Relaxed structures: Y2RuPt3Ga4

One point defect at a time was put into Y2RuPt3Ga4: Ru vacancy; Ru-on-Pt antisite (5-fold site). The perfect cell has 40 atoms. Its lattice was held, and the atoms relaxed.

Y2RuPt3Ga4 (P-4m2), relaxed in r2SCAN:
{"group": "P-4m2", "cell": {"a": 4.261, "c": 10.054}, "sites": [["Ga", "1c", 0.5, 0.5, 0.5], ["Ga", "1d", 0, 0, 0.5], ["Ga", "2g", 0, 0.5, 0.8743], ["Pt", "1b", 0.5, 0.5, 0], ["Pt", "2g", 0, 0.5, 0.6322], ["Ru", "1a", 0, 0, 0], ["Y", "2g", 0, 0.5, 0.2375]]}

A neutral Ru vacancy in Y2RuPt3Ga4 (P-4m2), 40-atom cell, relaxed in r2SCAN:
{"group": "I-4m2", "cell": {"a": 8.521, "c": 20.108}, "sites": [["Ga", "2c", 0, 0.5, 0.25], ["Ga", "2d", 0, 0.5, 0.75], ["Ga", "4e", 0, 0, 0.2406], ["Ga", "8h", 0.2411, 0.2589, 0.75], ["Ga", "8i", 0, 0.2308, 0.9481], ["Ga", "8i", 0, 0.2474, 0.4331], ["Pt", "8g", 0.2435, 0.2435, 0.5], ["Pt", "8i", 0, 0.2424, 0.3111], ["Pt", "8i", 0, 0.2549, 0.8255], ["Ru", "2b", 0, 0, 0.5], ["Ru", "4f", 0, 0.5, 0.0024], ["Y", "8i", 0, 0.2536, 0.6173], ["Y", "8i", 0, 0.2607, 0.1201]]}

A neutral Ru vacancy in Y2RuPt3Ga4 (P-4m2), 40-atom cell, relaxed in PBEsol:
{"group": "I-4m2", "cell": {"a": 8.444, "c": 20.16}, "sites": [["Ga", "2c", 0, 0.5, 0.25], ["Ga", "2d", 0, 0.5, 0.75], ["Ga", "4e", 0, 0, 0.2611], ["Ga", "8h", 0.2399, 0.2601, 0.25], ["Ga", "8i", 0, 0.2239, 0.4492], ["Ga", "8i", 0, 0.2483, 0.9319], ["Pt", "8g", 0.2419, 0.2419, 0], ["Pt", "8i", 0, 0.2405, 0.8109], ["Pt", "8i", 0, 0.2566, 0.3271], ["Ru", "2a", 0, 0, 0], ["Ru", "4f", 0, 0.5, 0.5017], ["Y", "8i", 0, 0.2551, 0.1165], ["Y", "8i", 0, 0.2609, 0.6206]]}

A neutral Ru-on-Pt antisite (5-fold site) in Y2RuPt3Ga4 (P-4m2), 40-atom cell, relaxed in r2SCAN:
40
Lattice="0 8.5215 0 -8.5215 0 0 4.2607 4.2607 10.0539" pbc="T T T"
Ru -4.261 4.273 0.005
Pt -6.376 6.391 0.01
Pt -2.145 6.391 0.01
Ru -4.261 8.509 0.005
Ga -6.396 4.253 1.262
Ga -2.125 4.253 1.262
Ga -6.396 8.529 1.262
Ga -2.125 8.529 1.262
Y -4.261 2.13 2.369
Y 0 2.13 2.376
Y -4.261 6.391 2.385
Y 0 6.391 2.377
Pt -6.382 4.268 3.698
Pt -2.14 4.268 3.698
Pt -6.382 8.515 3.698
Pt -2.14 8.515 3.698
Ga -4.261 4.25 5.036
Ga 0 4.246 5.041
Ga -2.121 6.391 5.032
Ga 2.121 6.391 5.032
Ga -4.261 8.532 5.036
Ga 0 8.537 5.041
Ga -2.118 10.652 5.041
Ga 2.118 10.652 5.041
Pt -4.261 6.391 6.34
Ru 0 10.652 6.308
Pt 0 6.391 6.369
Pt -4.261 10.652 6.376
Y -2.115 4.241 7.669
Y 2.115 4.241 7.669
Y -2.115 8.541 7.669
Y 2.115 8.541 7.669
Ga 0 10.652 8.735
Ga -4.261 6.391 8.768
Ga 0 6.391 8.81
Ga -4.261 10.652 8.82
Pt -2.139 6.391 10.047
Pt 2.139 6.391 10.047
Ru 4.261 4.271 10.052
Ru 4.261 8.511 10.052

A neutral Ru-on-Pt antisite (5-fold site) in Y2RuPt3Ga4 (P-4m2), 40-atom cell, relaxed in PBEsol:
40
Lattice="0 8.4437 0 -8.4437 0 0 4.2218 4.2218 10.0801" pbc="T T T"
Ru -4.222 4.235 0.005
Pt -6.317 6.333 0.01
Pt -2.127 6.333 0.01
Ru -4.222 8.43 0.005
Ga -6.338 4.215 1.275
Ga -2.106 4.215 1.275
Ga -6.338 8.451 1.275
Ga -2.106 8.451 1.275
Y -4.222 2.111 2.369
Y 0 2.111 2.384
Y -4.222 6.333 2.394
Y 0 6.333 2.376
Pt -6.326 4.226 3.698
Pt -2.118 4.226 3.698
Pt -6.326 8.439 3.698
Pt -2.118 8.439 3.698
Ga -4.222 4.209 5.047
Ga -2.099 6.333 5.043
Ga 2.099 6.333 5.043
Ga -4.222 8.457 5.047
Ga 0 4.208 5.055
Ga 0 8.458 5.055
Ga -2.1 10.555 5.056
Ga 2.1 10.555 5.056
Ru 0 10.555 6.339
Pt -4.222 6.333 6.361
Pt 0 6.333 6.398
Pt -4.222 10.555 6.406
Y -2.093 4.201 7.69
Y 2.093 4.201 7.69
Y -2.093 8.465 7.69
Y 2.093 8.465 7.69
Ga -4.222 6.333 8.777
Ga 0 6.333 8.826
Ga -4.222 10.555 8.836
Ga 0 10.555 8.752
Ru -4.222 4.234 10.078
Pt -2.122 6.333 10.073
Pt 2.122 6.333 10.073
Ru -4.222 8.431 10.078
